Tetragonal NaLi5Te2F2 from first principles

This crystal was modelled from Na3TeF (Pm-3m) by replacing 83.3% of the Na by Li in an ordered pattern.

Method
Quantum ESPRESSO relaxed the cell in PBEsol, with GBRV 1.5 ultrasoft PBEsol pseudopotentials, cutoffs of 45 Ry for the orbitals and 360 Ry for the density, and Gaussian smearing of 0.02 eV. A copy was also relaxed with the hybrid HSE06 (VASP).

Computing times, on virtual CPUs of a shared Intel Xeon server
Method | k-points | One run
PBEsol (Quantum ESPRESSO) | 5×5×5 | 2.7 min on 1 CPU
r2SCAN (VASP) | 5×5×5 | not given
TASK (VASP) | 5×5×5 | not given
M06-HF (VASP) | 3×3×3 | not given
HSE06 (VASP) | 3×3×3 | not given
One run is the wall time to compute the 10-atom cell from scratch, at fixed geometry with those k-points, plus any analysis of its bands, orbitals and charges, which differs between methods. Semilocal runs correct the energies, forces and stresses of HSE06 (VASP) for a coarse k-mesh, and a single run's time leaves them out.

Spin-orbit coupling is left out of the properties listed below, though the crystal holds Te. The HSE06 k-mesh is coarse, which can put its gap about 0.05 eV off.

Structure
The crystal is tetragonal (I4/mmm). Its primitive cell in JSON:
{"lattice_angstrom": [[-4.2687, 0.0, 4.2702], [0.0, -4.2687, 4.2702], [0.0, 4.2687, 4.2702]], "species": ["F", "F", "Li", "Li", "Li", "Li", "Li", "Na", "Te", "Te"], "fractional": [[0.5, 0.2665, 0.7665], [0.5, 0.7335, 0.2335], [0.0, 0.5, 0.0], [0.0, 0.0, 0.5], [0.5, 0.0, 0.0], [0.5, 0.5, 0.5], [0.5, 0.5, 0.0], [0.5, 0.0, 0.5], [0.0, 0.0, 0.0], [0.0, 0.5, 0.5]]}

Properties
Band gap (eV): PBEsol gives 2.68, HSE06 gives 3.64
Formation energy (eV/atom): PBEsol gives −1.712, HSE06 gives −1.823
Volume per atom (Å³): PBEsol gives 15.56, HSE06 gives 15.73
Mean static permittivity: PBEsol gives 38.5

In PBEsol the gap is direct in this ordered cell; the valence edge is mainly Te p. In VASP, PBEsol gives a mean static permittivity of 31.8. M06-HF typically makes a semiconductor's gap 4.5 eV too wide. The hybrid M06-HF in the program VASP disagrees on the band gap, giving 8.69 eV. TASK in the program VASP disagrees on the band gap, giving 5.05 eV.

Stability
At 0 K, PBEsol finds no imaginary vibration at the zone centre, though HSE06 finds it unstable, with imaginary vibration at the zone centre (down to 47i cm⁻¹). Its PBEsol energy of mixing from Na3TeF and Li3TeF in the Pm-3m structure is +26 meV/atom.